Relaxed structures: NbNO

In NbNO, every Nb atom was replaced by V or Ta. Each began in the structure of NbNO, and the atoms and the lattice relaxed within its symmetry.

NbNO (P21/c), relaxed in PBEsol (VASP):
{"group": "P2_1/c", "cell": {"a": 4.952, "b": 5.017, "c": 5.168, "beta": 99.96}, "sites": [["N", "4e", 0.0591, 0.7451, 0.5222], ["Nb", "4e", 0.2059, 0.0487, 0.2815], ["O", "4e", 0.4386, 0.1764, 0.652]]}

NbNO (P21/c), relaxed in LDA (GPAW):
{"group": "P2_1/c", "cell": {"a": 4.898, "b": 4.967, "c": 5.118, "beta": 99.9}, "sites": [["N", "4e", 0.0591, 0.7451, 0.523], ["Nb", "4e", 0.2062, 0.049, 0.2811], ["O", "4e", 0.439, 0.1774, 0.6518]]}

VNO (P21/c), relaxed in PBEsol (VASP):
{"group": "P2_1/c", "cell": {"a": 4.686, "b": 4.673, "c": 4.889, "beta": 99.43}, "sites": [["N", "4e", 0.0678, 0.743, 0.523], ["O", "4e", 0.4321, 0.1795, 0.6526], ["V", "4e", 0.2057, 0.0561, 0.2782]]}

VNO (P21/c), relaxed in LDA (GPAW):
{"group": "P2_1/c", "cell": {"a": 4.637, "b": 4.629, "c": 4.851, "beta": 99.2}, "sites": [["N", "4e", 0.0691, 0.7429, 0.5232], ["O", "4e", 0.4321, 0.1805, 0.6535], ["V", "4e", 0.2057, 0.0563, 0.2777]]}

TaNO (P21/c), relaxed in PBEsol (VASP):
{"group": "P2_1/c", "cell": {"a": 4.958, "b": 5.028, "c": 5.178, "beta": 99.82}, "sites": [["N", "4e", 0.059, 0.744, 0.5192], ["O", "4e", 0.4373, 0.1731, 0.6536], ["Ta", "4e", 0.2058, 0.046, 0.2846]]}

TaNO (P21/c), relaxed in LDA (GPAW):
{"group": "P2_1/c", "cell": {"a": 4.909, "b": 4.983, "c": 5.131, "beta": 99.83}, "sites": [["N", "4e", 0.0592, 0.7441, 0.5197], ["O", "4e", 0.4377, 0.1735, 0.6538], ["Ta", "4e", 0.2059, 0.0462, 0.2843]]}

VNO (P21/c), held on the lattice of NbNO, relaxed in PBEsol (VASP):
{"group": "P2_1/c", "cell": {"a": 4.952, "b": 5.017, "c": 5.168, "beta": 99.96}, "sites": [["N", "4e", 0.0541, 0.1772, 0.8623], ["O", "4e", 0.4767, 0.7171, 0.9186], ["V", "4e", 0.2586, 0.0945, 0.2362]]}

VNO (P21/c), held on the lattice of NbNO, relaxed in LDA (GPAW):
{"group": "P2_1/c", "cell": {"a": 4.898, "b": 4.967, "c": 5.119, "beta": 99.9}, "sites": [["N", "4e", 0.0578, 0.1771, 0.857], ["O", "4e", 0.4705, 0.7198, 0.9249], ["V", "4e", 0.2616, 0.0939, 0.2351]]}
